TaMo2Te6 (P-6m2)

This crystal was modelled from WMo2Te6 (P-6m2) by replacing W by Ta.

VASP relaxed the cell in r2SCAN+rVV10, with PBE PAW potentials (Mo_sv, Te, Ta_pv), a 450 eV cutoff, Gaussian smearing of 0.1 eV. That geometry also served for the hybrid HSE06 (VASP). A copy was also relaxed with rev-vdW-DF2 (VASP) and vdW-DF3-opt1 (Quantum ESPRESSO).

Computing times, on virtual CPUs of a shared Intel Xeon server
Method | k-points | One run
r2SCAN+rVV10 (VASP) | 10×10×2 | not given
rev-vdW-DF2 (VASP) | 10×10×2 | not given
vdW-DF3-opt1 (Quantum ESPRESSO) | 10×10×2 | 94 s on 8 CPUs
r2SCAN (GPAW) | 10×10×2 | not given
HSE06 (VASP) | 10×10×2 | not given
PBEsol+DMFT (w2dynamics) | 10×10×2 | not given
One run is the wall time to compute the 9-atom cell from scratch, at fixed geometry with those k-points, plus any analysis of its bands, orbitals and charges, which differs between methods. HSE06 (VASP) takes its exact exchange from every second k-point along each axis. DMFT's k-points and times are for primitive cells, which can have fewer atoms, and one run covers its bands and all the iterations of its loop.

HSE06 tends to make a metal's bands too wide and its moments too large, so a GGA is often nearer to measurement. vdW-DF3-opt1 is a nonlocal van der Waals functional of the third generation, whose exchange and kernel were fitted together to molecular dimers. The density of states is a broadened average over interpolated bands, and can be 20% or more from the value at the Fermi level itself.

The crystal is hexagonal (P-6m2). Its primitive cell in POSCAR format:
TaMo2Te6
1.0
3.594 0 0
-1.797 3.1125 0
0 0 21.9221
Mo Te Ta
2 6 1
Direct
0.3333 0.6667 0.3224
0.3333 0.6667 0.6776
0 0 0.2413
0 0 0.7587
0 0 0.4036
0 0 0.5964
0.3333 0.6667 0.0844
0.3333 0.6667 0.9156
0 0 0

Formation energy (eV/atom): r2SCAN+rVV10 gives −0.312, rev-vdW-DF2 gives −0.254, vdW-DF3-opt1 gives −0.238
Volume per atom (Å³): r2SCAN+rVV10 gives 27.25, rev-vdW-DF2 gives 26.78, vdW-DF3-opt1 gives 26.66
Density of states at E_F (states/eV per atom): r2SCAN+rVV10 gives 0.31, HSE06 gives 0.20, rev-vdW-DF2 gives 0.38, vdW-DF3-opt1 gives 0.37

It has no band gap in r2SCAN+rVV10, and the states at the Fermi level are mainly Ta d and Te p. It has none in HSE06 either. Dynamical mean-field theory (PBEsol+DMFT in w2dynamics; U = 3.2 eV and J = 0.53 eV on Mo d; a static U of 2 eV on Te p) describes the paramagnet at 600 K. Such results depend on U and J, and some true Mott insulators stay metals. The paramagnet is a Fermi liquid. It has a mass enhancement of 1.0 and no large unscreened d moment.